Relaxed structures: Sc3Au2Al2Zn2

In Sc3Au2Al2Zn2, every Al atom was replaced by Ge, In or Sn. Each began in the structure of Sc3Au2Al2Zn2, and the atoms and the lattice relaxed within its symmetry.

Sc3Au2Al2Zn2 (Cm), relaxed in vdW-DF3-opt2 (Quantum ESPRESSO):
{"group": "Cm", "cell": {"a": 9.913, "b": 4.421, "c": 8.316, "beta": 118.53}, "sites": [["Al", "2a", 0.0654, 0, 0.3992], ["Al", "2a", 0.296, 0, 0.9632], ["Au", "2a", 0.0957, 0.5, 0.2637], ["Au", "2a", 0.3728, 0, 0.7113], ["Sc", "2a", 0.0073, 0, 0.9909], ["Sc", "2a", 0.1627, 0.5, 0.6752], ["Sc", "2a", 0.3331, 0, 0.3378], ["Zn", "2a", 0.2274, 0.5, 0.0569], ["Zn", "2a", 0.4395, 0.5, 0.6019]]}

Sc3Au2Al2Zn2 (Cm), relaxed in HSE06 (our DFT code):
{"group": "Cm", "cell": {"a": 9.922, "b": 4.44, "c": 8.379, "beta": 117.74}, "sites": [["Al", "2a", 0.0767, 0, 0.4085], ["Al", "2a", 0.3038, 0, 0.9697], ["Au", "2a", 0.0955, 0.5, 0.2647], ["Au", "2a", 0.3762, 0, 0.7148], ["Sc", "2a", 0.0062, 0, 0.9935], ["Sc", "2a", 0.1635, 0.5, 0.6754], ["Sc", "2a", 0.3357, 0, 0.3359], ["Zn", "2a", 0.2146, 0.5, 0.0451], ["Zn", "2a", 0.4276, 0.5, 0.5924]]}

Sc3Au2Zn2Ge2 (Cm), relaxed in PBEsol (our DFT code):
{"group": "Cm", "cell": {"a": 9.962, "b": 4.348, "c": 8.099, "beta": 116.29}, "sites": [["Au", "2a", 0.1066, 0.5, 0.2685], ["Au", "2a", 0.3906, 0, 0.7215], ["Ge", "2a", 0.0344, 0, 0.3748], ["Ge", "2a", 0.2576, 0, 0.929], ["Sc", "2a", 0.0006, 0, 0.9974], ["Sc", "2a", 0.1694, 0.5, 0.6636], ["Sc", "2a", 0.3304, 0, 0.3408], ["Zn", "2a", 0.2446, 0.5, 0.0734], ["Zn", "2a", 0.4657, 0.5, 0.6311]]}

Sc3Au2Zn2Ge2 (Cm), relaxed in vdW-DF3-opt2 (Quantum ESPRESSO):
{"group": "Cm", "cell": {"a": 10.029, "b": 4.371, "c": 8.139, "beta": 116.51}, "sites": [["Au", "2a", 0.1094, 0.5, 0.2692], ["Au", "2a", 0.3891, 0, 0.7206], ["Ge", "2a", 0.0345, 0, 0.3756], ["Ge", "2a", 0.2547, 0, 0.9276], ["Sc", "2a", 0.0005, 0, 0.9976], ["Sc", "2a", 0.1684, 0.5, 0.6638], ["Sc", "2a", 0.3312, 0, 0.3402], ["Zn", "2a", 0.248, 0.5, 0.0752], ["Zn", "2a", 0.4642, 0.5, 0.6302]]}

Sc3Au2Zn2Ge2 (Cm), relaxed in r2SCAN+SOC (our DFT code):
{"group": "Cm", "cell": {"a": 10.124, "b": 4.332, "c": 8.105, "beta": 114.8}, "sites": [["Au", "2a", 0.1082, 0.5, 0.2712], ["Au", "2a", 0.3959, 0, 0.7267], ["Ge", "2a", 0.0253, 0, 0.3664], ["Ge", "2a", 0.2533, 0, 0.923], ["Sc", "2a", 0.0008, 0, 0.9975], ["Sc", "2a", 0.1724, 0.5, 0.6595], ["Sc", "2a", 0.3276, 0, 0.3462], ["Zn", "2a", 0.2449, 0.5, 0.0743], ["Zn", "2a", 0.4717, 0.5, 0.6352]]}

Sc3Au2Zn2Ge2 (Cm), relaxed in HSE06 (our DFT code):
{"group": "Cm", "cell": {"a": 10.13, "b": 4.37, "c": 8.144, "beta": 115.28}, "sites": [["Au", "2a", 0.1094, 0.5, 0.2724], ["Au", "2a", 0.3937, 0, 0.7255], ["Ge", "2a", 0.029, 0, 0.3685], ["Ge", "2a", 0.254, 0, 0.9238], ["Sc", "2a", 0.0013, 0, 0.9976], ["Sc", "2a", 0.1706, 0.5, 0.6623], ["Sc", "2a", 0.3301, 0, 0.3439], ["Zn", "2a", 0.2448, 0.5, 0.0743], ["Zn", "2a", 0.467, 0.5, 0.6319]]}

Sc3Au2Zn2In2 (Cm), relaxed in PBEsol (our DFT code):
{"group": "Cm", "cell": {"a": 10.107, "b": 4.543, "c": 8.499, "beta": 119.89}, "sites": [["Au", "2a", 0.1144, 0.5, 0.2695], ["Au", "2a", 0.3943, 0, 0.7186], ["In", "2a", 0.0641, 0, 0.4052], ["In", "2a", 0.2975, 0, 0.9653], ["Sc", "2a", 0.0062, 0, 0.9922], ["Sc", "2a", 0.1654, 0.5, 0.6743], ["Sc", "2a", 0.3331, 0, 0.3405], ["Zn", "2a", 0.2041, 0.5, 0.0381], ["Zn", "2a", 0.4207, 0.5, 0.5964]]}

Sc3Au2Zn2In2 (Cm), relaxed in vdW-DF3-opt2 (Quantum ESPRESSO):
{"group": "Cm", "cell": {"a": 10.16, "b": 4.568, "c": 8.535, "beta": 120.09}, "sites": [["Au", "2a", 0.1139, 0.5, 0.2686], ["Au", "2a", 0.3938, 0, 0.718], ["In", "2a", 0.0603, 0, 0.4019], ["In", "2a", 0.294, 0, 0.962], ["Sc", "2a", 0.0057, 0, 0.993], ["Sc", "2a", 0.1661, 0.5, 0.6728], ["Sc", "2a", 0.3322, 0, 0.341], ["Zn", "2a", 0.2076, 0.5, 0.0411], ["Zn", "2a", 0.4263, 0.5, 0.6016]]}

Sc3Au2Zn2In2 (Cm), relaxed in r2SCAN+SOC (our DFT code):
{"group": "Cm", "cell": {"a": 10.15, "b": 4.531, "c": 8.586, "beta": 118.54}, "sites": [["Au", "2a", 0.1126, 0.5, 0.2661], ["Au", "2a", 0.3934, 0, 0.7182], ["In", "2a", 0.0746, 0, 0.4159], ["In", "2a", 0.3051, 0, 0.9733], ["Sc", "2a", 0.0072, 0, 0.9903], ["Sc", "2a", 0.1643, 0.5, 0.6794], ["Sc", "2a", 0.3349, 0, 0.3395], ["Zn", "2a", 0.1964, 0.5, 0.0295], ["Zn", "2a", 0.4114, 0.5, 0.5878]]}

Sc3Au2Zn2In2 (Cm), relaxed in HSE06 (our DFT code):
{"group": "Cm", "cell": {"a": 10.184, "b": 4.567, "c": 8.612, "beta": 118.42}, "sites": [["Au", "2a", 0.1068, 0.5, 0.262], ["Au", "2a", 0.3912, 0, 0.7156], ["In", "2a", 0.0749, 0, 0.414], ["In", "2a", 0.2993, 0, 0.9671], ["Sc", "2a", 0.0052, 0, 0.9952], ["Sc", "2a", 0.1656, 0.5, 0.676], ["Sc", "2a", 0.3358, 0, 0.3394], ["Zn", "2a", 0.198, 0.5, 0.0316], ["Zn", "2a", 0.4232, 0.5, 0.599]]}

Sc3Au2Zn2Sn2 (Cm), relaxed in PBEsol (our DFT code):
{"group": "Cm", "cell": {"a": 10.121, "b": 4.517, "c": 8.536, "beta": 118.11}, "sites": [["Au", "2a", 0.0898, 0.5, 0.2402], ["Au", "2a", 0.3749, 0, 0.6937], ["Sc", "2a", 0.0031, 0, 0.9944], ["Sc", "2a", 0.1657, 0.5, 0.6705], ["Sc", "2a", 0.3316, 0, 0.3402], ["Sn", "2a", 0.0543, 0, 0.3966], ["Sn", "2a", 0.2746, 0, 0.9414], ["Zn", "2a", 0.2481, 0.5, 0.0858], ["Zn", "2a", 0.4578, 0.5, 0.6373]]}

Sc3Au2Zn2Sn2 (Cm), relaxed in vdW-DF3-opt2 (Quantum ESPRESSO):
{"group": "Cm", "cell": {"a": 10.183, "b": 4.541, "c": 8.589, "beta": 118.15}, "sites": [["Au", "2a", 0.0903, 0.5, 0.2389], ["Au", "2a", 0.3752, 0, 0.6934], ["Sc", "2a", 0.0022, 0, 0.9945], ["Sc", "2a", 0.1659, 0.5, 0.6694], ["Sc", "2a", 0.3308, 0, 0.34], ["Sn", "2a", 0.0525, 0, 0.3959], ["Sn", "2a", 0.272, 0, 0.9396], ["Zn", "2a", 0.2517, 0.5, 0.0887], ["Zn", "2a", 0.4594, 0.5, 0.6396]]}

Sc3Au2Zn2Sn2 (Cm), relaxed in r2SCAN+SOC (our DFT code):
{"group": "Cm", "cell": {"a": 10.201, "b": 4.522, "c": 8.606, "beta": 117.22}, "sites": [["Au", "2a", 0.0863, 0.5, 0.2349], ["Au", "2a", 0.3715, 0, 0.6886], ["Sc", "2a", 0.0031, 0, 0.9949], ["Sc", "2a", 0.1664, 0.5, 0.67], ["Sc", "2a", 0.331, 0, 0.3411], ["Sn", "2a", 0.0532, 0, 0.3957], ["Sn", "2a", 0.2739, 0, 0.9402], ["Zn", "2a", 0.2524, 0.5, 0.0915], ["Zn", "2a", 0.4622, 0.5, 0.6431]]}

Sc3Au2Zn2Sn2 (Cm), relaxed in HSE06 (our DFT code):
{"group": "Cm", "cell": {"a": 10.23, "b": 4.554, "c": 8.632, "beta": 117.61}, "sites": [["Au", "2a", 0.0871, 0.5, 0.2374], ["Au", "2a", 0.3725, 0, 0.691], ["Sc", "2a", 0.0032, 0, 0.9949], ["Sc", "2a", 0.1666, 0.5, 0.6706], ["Sc", "2a", 0.3322, 0, 0.3412], ["Sn", "2a", 0.0546, 0, 0.3963], ["Sn", "2a", 0.274, 0, 0.9402], ["Zn", "2a", 0.2499, 0.5, 0.0886], ["Zn", "2a", 0.4599, 0.5, 0.6398]]}

Sc3Au2Zn2In2 (Cm), held on the lattice of Sc3Au2Al2Zn2, relaxed in r2SCAN (our DFT code):
{"group": "Cm", "cell": {"a": 9.91, "b": 4.412, "c": 8.347, "beta": 117.67}, "sites": [["Au", "2a", 0.1131, 0.5, 0.2671], ["Au", "2a", 0.3935, 0, 0.7187], ["In", "2a", 0.0736, 0, 0.4169], ["In", "2a", 0.3044, 0, 0.9743], ["Sc", "2a", 0.0068, 0, 0.9903], ["Sc", "2a", 0.1647, 0.5, 0.6794], ["Sc", "2a", 0.3353, 0, 0.3385], ["Zn", "2a", 0.1983, 0.5, 0.0295], ["Zn", "2a", 0.4103, 0.5, 0.5853]]}

Sc3Au2Zn2In2 (Cm), held on the lattice of Sc3Au2Al2Zn2, relaxed in PBEsol (our DFT code):
{"group": "Cm", "cell": {"a": 9.837, "b": 4.405, "c": 8.294, "beta": 118.56}, "sites": [["Au", "2a", 0.1145, 0.5, 0.2692], ["Au", "2a", 0.3939, 0, 0.719], ["In", "2a", 0.0675, 0, 0.4104], ["In", "2a", 0.3001, 0, 0.9694], ["Sc", "2a", 0.0063, 0, 0.9916], ["Sc", "2a", 0.1652, 0.5, 0.6768], ["Sc", "2a", 0.3342, 0, 0.3387], ["Zn", "2a", 0.2026, 0.5, 0.0344], ["Zn", "2a", 0.4157, 0.5, 0.5905]]}

Sc3Au2Zn2In2 (Cm), held on the lattice of Sc3Au2Al2Zn2, relaxed in vdW-DF3-opt2 (Quantum ESPRESSO):
{"group": "Cm", "cell": {"a": 9.913, "b": 4.421, "c": 8.316, "beta": 118.52}, "sites": [["Au", "2a", 0.1141, 0.5, 0.2686], ["Au", "2a", 0.3935, 0, 0.7187], ["In", "2a", 0.0649, 0, 0.4082], ["In", "2a", 0.2989, 0, 0.9685], ["Sc", "2a", 0.0064, 0, 0.9914], ["Sc", "2a", 0.1654, 0.5, 0.6761], ["Sc", "2a", 0.3335, 0, 0.3394], ["Zn", "2a", 0.2049, 0.5, 0.0361], ["Zn", "2a", 0.4184, 0.5, 0.5929]]}

Sc3Au2Zn2In2 (Cm), held on the lattice of Sc3Au2Al2Zn2, relaxed in r2SCAN+SOC (our DFT code):
{"group": "Cm", "cell": {"a": 9.881, "b": 4.402, "c": 8.349, "beta": 117.61}, "sites": [["Au", "2a", 0.113, 0.5, 0.2669], ["Au", "2a", 0.3934, 0, 0.7188], ["In", "2a", 0.0746, 0, 0.4178], ["In", "2a", 0.3051, 0, 0.9749], ["Sc", "2a", 0.0068, 0, 0.9902], ["Sc", "2a", 0.1647, 0.5, 0.6797], ["Sc", "2a", 0.3354, 0, 0.3384], ["Zn", "2a", 0.1975, 0.5, 0.0288], ["Zn", "2a", 0.4094, 0.5, 0.5844]]}

Sc3Au2Zn2In2 (Cm), held on the lattice of Sc3Au2Al2Zn2, relaxed in HSE06 (our DFT code):
{"group": "Cm", "cell": {"a": 9.921, "b": 4.439, "c": 8.379, "beta": 117.73}, "sites": [["Au", "2a", 0.1103, 0.5, 0.2656], ["Au", "2a", 0.3927, 0, 0.718], ["In", "2a", 0.0747, 0, 0.4159], ["In", "2a", 0.3019, 0, 0.9711], ["Sc", "2a", 0.0055, 0, 0.993], ["Sc", "2a", 0.1649, 0.5, 0.6775], ["Sc", "2a", 0.336, 0, 0.3381], ["Zn", "2a", 0.1987, 0.5, 0.0306], ["Zn", "2a", 0.4152, 0.5, 0.5901]]}
